Relaxed structures: ScCuTe2

In ScCuTe2, every Sc atom was replaced by In or La. Each began in the structure of ScCuTe2, and the atoms and the lattice relaxed within its symmetry.

ScCuTe2 (P-421m), relaxed in TM (VASP):
{"group": "P-42_1m", "cell": {"a": 6.498, "c": 4.564}, "sites": [["Cu", "2a", 0, 0, 0], ["Sc", "2c", 0, 0.5, 0.8118], ["Te", "4e", 0.2004, 0.7004, 0.2898]]}

ScCuTe2 (P-421m), relaxed in SCAN0 (VASP):
{"group": "P-42_1m", "cell": {"a": 6.664, "c": 4.523}, "sites": [["Cu", "2a", 0, 0, 0], ["Sc", "2c", 0, 0.5, 0.7842], ["Te", "4e", 0.1995, 0.6995, 0.2697]]}

InCuTe2 (P-4m2), relaxed in TM (VASP):
{"group": "P-4m2", "cell": {"a": 4.372, "c": 6.174}, "sites": [["Cu", "1a", 0, 0, 0], ["In", "1c", 0.5, 0.5, 0.5], ["Te", "2g", 0, 0.5, 0.2154]]}

InCuTe2 (P-4m2), relaxed in HSE06 (our DFT code):
{"group": "P-4m2", "cell": {"a": 4.428, "c": 6.242}, "sites": [["Cu", "1a", 0, 0, 0], ["In", "1c", 0.5, 0.5, 0.5], ["Te", "2g", 0, 0.5, 0.2222]]}

LaCuTe2 (P-421m), unstable to distortion according to a learned potential, relaxed in r2SCAN (our DFT code):
{"group": "P-42_1m", "cell": {"a": 7.138, "c": 5.099}, "sites": [["Cu", "2a", 0, 0, 0], ["La", "2c", 0, 0.5, 0.7031], ["Te", "4e", 0.1972, 0.6972, 0.2027]]}

LaCuTe2 (P-421m), unstable to distortion according to a learned potential, relaxed in PBEsol (our DFT code):
{"group": "P-42_1m", "cell": {"a": 6.963, "c": 5.12}, "sites": [["Cu", "2a", 0, 0, 0], ["La", "2c", 0, 0.5, 0.6977], ["Te", "4e", 0.1945, 0.6945, 0.1986]]}

LaCuTe2 (P-421m), unstable to distortion according to a learned potential, relaxed in TM (VASP):
{"group": "P-42_1m", "cell": {"a": 7.02, "c": 5.093}, "sites": [["Cu", "2a", 0, 0, 0], ["La", "2c", 0, 0.5, 0.7008], ["Te", "4e", 0.1958, 0.6958, 0.2009]]}

LaCuTe2 (P-421m), unstable to distortion according to a learned potential, relaxed in HSE06 (our DFT code):
{"group": "P-42_1m", "cell": {"a": 7.189, "c": 5.05}, "sites": [["Cu", "2a", 0, 0, 0], ["La", "2c", 0, 0.5, 0.7105], ["Te", "4e", 0.1975, 0.6975, 0.2087]]}

LaCuTe2 (P-421m), unstable to distortion according to a learned potential, relaxed in SCAN0 (VASP):
{"group": "P-42_1m", "cell": {"a": 7.198, "c": 4.997}, "sites": [["Cu", "2a", 0, 0, 0], ["La", "2c", 0, 0.5, 0.7053], ["Te", "4e", 0.1991, 0.6991, 0.2051]]}

InCuTe2 (P-421m), held on the lattice of ScCuTe2, relaxed in r2SCAN (our DFT code):
{"group": "P-42_1m", "cell": {"a": 6.635, "c": 4.575}, "sites": [["Cu", "2a", 0, 0, 0], ["In", "2c", 0, 0.5, 0.6975], ["Te", "4e", 0.2024, 0.7024, 0.2313]]}

InCuTe2 (P-421m), held on the lattice of ScCuTe2, relaxed in PBEsol (our DFT code):
{"group": "P-42_1m", "cell": {"a": 6.441, "c": 4.598}, "sites": [["Cu", "2a", 0, 0, 0], ["In", "2c", 0, 0.5, 0.7395], ["Te", "4e", 0.197, 0.697, 0.2522]]}

InCuTe2 (P-421m), held on the lattice of ScCuTe2, relaxed in TM (VASP):
{"group": "P-42_1m", "cell": {"a": 6.496, "c": 4.566}, "sites": [["Cu", "2a", 0, 0, 0], ["In", "2c", 0, 0.5, 0.7812], ["Te", "4e", 0.1985, 0.6985, 0.2739]]}

InCuTe2 (P-421m), held on the lattice of ScCuTe2, relaxed in HSE06 (our DFT code):
{"group": "P-42_1m", "cell": {"a": 6.671, "c": 4.531}, "sites": [["Cu", "2a", 0, 0, 0], ["In", "2c", 0, 0.5, 0.722], ["Te", "4e", 0.1994, 0.6994, 0.2431]]}
